Relaxed structures: Ag4Zn2Ga5

Films of Ag4Zn2Ga5 with (001) faces were cut to different thicknesses. Each has the bulk's composition, and bare surfaces. Indices refer to the conventional cell of the ordered crystal (C2/m). The in-plane lattice was held at the bulk's, and all atoms relaxed.

Ag4Zn2Ga5 (C2/m), relaxed in PBEsol:
{"group": "C2/m", "cell": {"a": 19.42, "b": 2.933, "c": 6.455, "beta": 102.72}, "sites": [["Ag", "4i", 0.0462, 0.5, 0.3602], ["Ag", "4i", 0.1811, 0, 0.451], ["Ga", "2a", 0, 0, 0], ["Ga", "4i", 0.1355, 0.5, 0.0811], ["Ga", "4i", 0.2238, 0.5, 0.8151], ["Zn", "4i", 0.0862, 0, 0.7195]]}

The (001) surface of Ag4Zn2Ga5 (C2/m), 6.3 Å film, relaxed in r2SCAN:
11
Lattice="2.9498 0 0 -1.4749 9.8061 0 0 0 18.6802" pbc="T T F"
Ga 1.475 3.466 6.861
Ag 0 8.752 7.132
Zn 0 1.215 7.337
Ag 1.475 6.223 7.603
Ga 0 4.607 9.237
Ga 1.475 8.371 9.34
Ga 1.475 2.329 9.443
Ag 0 0.713 11.077
Zn 1.475 5.72 11.343
Ag 0 7.99 11.548
Ga 0 3.47 11.819

The (001) surface of Ag4Zn2Ga5 (C2/m), 6.3 Å film, relaxed in PBEsol:
11
Lattice="2.9334 0 0 -1.4667 9.7093 0 0 0 18.6802" pbc="T T F"
Ga 1.467 3.44 6.864
Ag 0 8.624 7.138
Zn 0 1.165 7.346
Ag 1.467 6.146 7.613
Ga 0 4.589 9.261
Ga 1.467 8.288 9.34
Ga 1.467 2.278 9.419
Ag 0 0.721 11.067
Zn 1.467 5.702 11.334
Ag 0 7.953 11.542
Ga 0 3.427 11.816

The (001) surface of Ag4Zn2Ga5 (C2/m), 12.6 Å film, relaxed in r2SCAN:
22
Lattice="2.9498 0 0 -1.4749 9.8061 0 0 0 24.9769" pbc="T T F"
Ag 1.475 6.982 7.083
Ag 0 9.575 7.257
Ga 1.475 4.265 7.406
Zn 0 2.009 7.482
Ga 0 6.039 9.218
Ga 1.475 8.536 9.29
Ga 1.475 1.423 9.887
Ga 0 3.607 9.964
Zn 1.475 6.774 11.348
Ag 0 9.156 11.509
Ag 1.475 3.993 12.286
Ag 0 1.508 12.691
Ag 0 6.15 13.468
Zn 1.475 8.533 13.629
Ga 1.475 1.894 15.013
Ga 0 4.078 15.09
Ga 1.475 6.77 15.687
Ga 0 9.267 15.759
Zn 1.475 3.491 17.495
Ga 0 1.236 17.571
Ag 0 5.731 17.72
Ag 1.475 8.324 17.894

The (001) surface of Ag4Zn2Ga5 (C2/m), 12.6 Å film, relaxed in PBEsol:
22
Lattice="2.9334 0 0 -1.4667 9.7093 0 0 0 24.9769" pbc="T T F"
Ag 1.467 6.628 7.053
Ag 0 9.092 7.101
Zn 0 1.569 7.483
Ga 1.467 3.802 7.714
Ga 0 5.781 9.109
Ga 1.467 8.348 9.266
Ga 1.467 1.196 9.857
Ga 0 3.464 10.27
Zn 1.467 6.424 11.217
Ag 0 8.792 11.557
Ag 0 1.457 12.392
Ag 1.467 3.989 12.585
Ag 0 6.363 13.419
Zn 1.467 8.732 13.76
Ga 1.467 1.982 14.707
Ga 0 4.25 15.12
Ga 1.467 6.808 15.711
Ga 0 9.374 15.868
Ga 0 1.644 17.263
Zn 1.467 3.877 17.494
Ag 0 6.064 17.876
Ag 1.467 8.528 17.924

The (001) surface of Ag4Zn2Ga5 (C2/m), 18.9 Å film, relaxed in r2SCAN:
33
Lattice="2.9498 0 0 -1.4749 9.8061 0 0 0 31.2736" pbc="T T F"
Ag 0 9.204 6.636
Ag 1.475 6.864 6.996
Zn 0 1.47 7.228
Ga 1.475 3.466 8.098
Ga 0 5.671 8.803
Ga 1.475 8.758 9.083
Ga 1.475 1.282 9.8
Ga 0 3.676 10.529
Zn 1.475 6.483 10.915
Ag 0 8.816 11.531
Ag 0 1.446 12.229
Ag 1.475 4.037 12.802
Ag 0 6.564 13.245
Zn 1.475 9.001 13.862
Ga 1.475 1.747 14.517
Ga 0 4.447 15.113
Ga 1.475 6.936 15.637
Ga 0 9.425 16.161
Ga 0 2.318 16.757
Zn 1.475 4.87 17.412
Ag 0 7.307 18.028
Ag 0 0.028 18.471
Ag 1.475 2.619 19.044
Ag 0 5.055 19.742
Zn 1.475 7.388 20.358
Ga 1.475 0.389 20.744
Ga 0 2.783 21.474
Ga 1.475 5.113 22.19
Ga 0 8.201 22.47
Ga 0 0.599 23.176
Zn 1.475 2.595 24.046
Ag 1.475 7.007 24.277
Ag 0 4.667 24.637

The (001) surface of Ag4Zn2Ga5 (C2/m), 18.9 Å film, relaxed in PBEsol:
33
Lattice="2.9334 0 0 -1.4667 9.7093 0 0 0 31.2736" pbc="T T F"
Ag 1.467 6.488 6.915
Ag 0 8.884 6.88
Zn 0 1.3 7.41
Ga 1.467 3.483 7.96
Ga 0 5.713 8.942
Ga 1.467 8.371 9.182
Ga 1.467 1.192 9.818
Ga 0 3.572 10.451
Zn 1.467 6.331 11.104
Ag 0 8.719 11.549
Ag 0 1.44 12.228
Ag 1.467 4.001 12.748
Ag 0 6.498 13.349
Zn 1.467 8.924 13.851
Ga 1.467 1.775 14.494
Ga 0 4.356 15.106
Ga 1.467 6.867 15.637
Ga 0 9.378 16.168
Ga 0 2.25 16.779
Zn 1.467 4.81 17.422
Ag 0 7.236 17.925
Ag 0 0.024 18.526
Ag 1.467 2.585 19.045
Ag 0 5.015 19.725
Zn 1.467 7.404 20.169
Ga 1.467 0.453 20.823
Ga 0 2.833 21.455
Ga 1.467 5.364 22.092
Ga 0 8.021 22.331
Ga 0 0.542 23.314
Zn 1.467 2.725 23.863
Ag 0 4.85 24.394
Ag 1.467 7.246 24.358
